Relaxed structures: Ga2AlPAs2

Biaxial strain was applied to Ga2AlPAs2 in the (0001) plane. Positive strain is tensile. Indices refer to the conventional cell of the ordered crystal (P3m1). The atoms and the rest of the lattice relaxed, so that the only stress is the imposed one.

Ga2AlPAs2 (P3m1), relaxed in OFR2 (VASP):
{"group": "P3m1", "cell": {"a": 3.944, "c": 9.658}, "sites": [["Al", "1b", "1/3", "2/3", 0.34], ["As", "1a", 0, 0, 0.7473], ["As", "1b", "1/3", "2/3", 0.0861], ["Ga", "1a", 0, 0, 0.9992], ["Ga", "1c", "2/3", "1/3", 0.661], ["P", "1c", "2/3", "1/3", 0.4164]]}

Ga2AlPAs2 (P3m1), -0.75% biaxial strain in the (0001) plane, relaxed in r2SCAN (VASP):
{"group": "P3m1", "cell": {"a": 3.93, "c": 9.732}, "sites": [["Al", "1b", "1/3", "2/3", 0.3397], ["As", "1a", 0, 0, 0.7477], ["As", "1b", "1/3", "2/3", 0.0872], ["Ga", "1a", 0, 0, 0.9989], ["Ga", "1c", "2/3", "1/3", 0.66], ["P", "1c", "2/3", "1/3", 0.4165]]}

Ga2AlPAs2 (P3m1), -0.75% biaxial strain in the (0001) plane, relaxed in PBEsol (VASP):
{"group": "P3m1", "cell": {"a": 3.927, "c": 9.724}, "sites": [["Al", "1b", "1/3", "2/3", 0.3399], ["As", "1a", 0, 0, 0.7477], ["As", "1b", "1/3", "2/3", 0.0869], ["Ga", "1a", 0, 0, 0.9989], ["Ga", "1c", "2/3", "1/3", 0.6599], ["P", "1c", "2/3", "1/3", 0.4168]]}

Ga2AlPAs2 (P3m1), -0.75% biaxial strain in the (0001) plane, relaxed in OFR2 (VASP):
{"group": "P3m1", "cell": {"a": 3.914, "c": 9.699}, "sites": [["Al", "1b", "1/3", "2/3", 0.3395], ["As", "1a", 0, 0, 0.7478], ["As", "1b", "1/3", "2/3", 0.0867], ["Ga", "1a", 0, 0, 0.9985], ["Ga", "1c", "2/3", "1/3", 0.6605], ["P", "1c", "2/3", "1/3", 0.417]]}

Ga2AlPAs2 (P3m1), +0.75% biaxial strain in the (0001) plane, relaxed in r2SCAN (VASP):
{"group": "P3m1", "cell": {"a": 3.989, "c": 9.665}, "sites": [["Al", "1b", "1/3", "2/3", 0.3405], ["As", "1a", 0, 0, 0.7468], ["As", "1b", "1/3", "2/3", 0.0862], ["Ga", "1a", 0, 0, 0.0001], ["Ga", "1c", "2/3", "1/3", 0.661], ["P", "1c", "2/3", "1/3", 0.4154]]}

Ga2AlPAs2 (P3m1), +0.75% biaxial strain in the (0001) plane, relaxed in PBEsol (VASP):
{"group": "P3m1", "cell": {"a": 3.987, "c": 9.652}, "sites": [["Al", "1b", "1/3", "2/3", 0.3409], ["As", "1a", 0, 0, 0.7467], ["As", "1b", "1/3", "2/3", 0.0859], ["Ga", "1a", 0, 0, 0.0001], ["Ga", "1c", "2/3", "1/3", 0.6609], ["P", "1c", "2/3", "1/3", 0.4156]]}

Ga2AlPAs2 (P3m1), +0.75% biaxial strain in the (0001) plane, relaxed in OFR2 (VASP):
{"group": "P3m1", "cell": {"a": 3.973, "c": 9.634}, "sites": [["Al", "1b", "1/3", "2/3", 0.3405], ["As", "1a", 0, 0, 0.7468], ["As", "1b", "1/3", "2/3", 0.0857], ["Ga", "1a", 0, 0, 0.9997], ["Ga", "1c", "2/3", "1/3", 0.6614], ["P", "1c", "2/3", "1/3", 0.4159]]}

Ga2AlPAs2 (P3m1), +1.5% biaxial strain in the (0001) plane, relaxed in r2SCAN (VASP):
{"group": "P3m1", "cell": {"a": 4.019, "c": 9.634}, "sites": [["Al", "1b", "1/3", "2/3", 0.3409], ["As", "1a", 0, 0, 0.7464], ["As", "1b", "1/3", "2/3", 0.0857], ["Ga", "1a", 0, 0, 0.0007], ["Ga", "1c", "2/3", "1/3", 0.6615], ["P", "1c", "2/3", "1/3", 0.4149]]}

Ga2AlPAs2 (P3m1), +1.5% biaxial strain in the (0001) plane, relaxed in PBEsol (VASP):
{"group": "P3m1", "cell": {"a": 4.016, "c": 9.618}, "sites": [["Al", "1b", "1/3", "2/3", 0.3413], ["As", "1a", 0, 0, 0.7462], ["As", "1b", "1/3", "2/3", 0.0854], ["Ga", "1a", 0, 0, 0.0007], ["Ga", "1c", "2/3", "1/3", 0.6614], ["P", "1c", "2/3", "1/3", 0.415]]}

Ga2AlPAs2 (P3m1), +1.5% biaxial strain in the (0001) plane, relaxed in OFR2 (VASP):
{"group": "P3m1", "cell": {"a": 4.002, "c": 9.602}, "sites": [["Al", "1b", "1/3", "2/3", 0.3409], ["As", "1a", 0, 0, 0.7463], ["As", "1b", "1/3", "2/3", 0.0852], ["Ga", "1a", 0, 0, 0.0003], ["Ga", "1c", "2/3", "1/3", 0.6618], ["P", "1c", "2/3", "1/3", 0.4154]]}

Ga2AlPAs2 (P3m1), +1.5% biaxial strain in the (0001) plane, other dimensions held, relaxed in r2SCAN (VASP):
{"group": "P3m1", "cell": {"a": 4.019, "c": 9.699}, "sites": [["Al", "1b", "1/3", "2/3", 0.3406], ["As", "1a", 0, 0, 0.7466], ["As", "1b", "1/3", "2/3", 0.086], ["Ga", "1a", 0, 0, 0.0003], ["Ga", "1c", "2/3", "1/3", 0.6612], ["P", "1c", "2/3", "1/3", 0.4153]]}

Ga2AlPAs2 (P3m1), +1.5% biaxial strain in the (0001) plane, other dimensions held, relaxed in PBEsol (VASP):
{"group": "P3m1", "cell": {"a": 4.016, "c": 9.687}, "sites": [["Al", "1b", "1/3", "2/3", 0.341], ["As", "1a", 0, 0, 0.7465], ["As", "1b", "1/3", "2/3", 0.0857], ["Ga", "1a", 0, 0, 0.0002], ["Ga", "1c", "2/3", "1/3", 0.6611], ["P", "1c", "2/3", "1/3", 0.4155]]}

Ga2AlPAs2 (P3m1), +1.5% biaxial strain in the (0001) plane, other dimensions held, relaxed in OFR2 (VASP):
{"group": "P3m1", "cell": {"a": 4.002, "c": 9.657}, "sites": [["Al", "1b", "1/3", "2/3", 0.3406], ["As", "1a", 0, 0, 0.7466], ["As", "1b", "1/3", "2/3", 0.0854], ["Ga", "1a", 0, 0, 0], ["Ga", "1c", "2/3", "1/3", 0.6616], ["P", "1c", "2/3", "1/3", 0.4157]]}
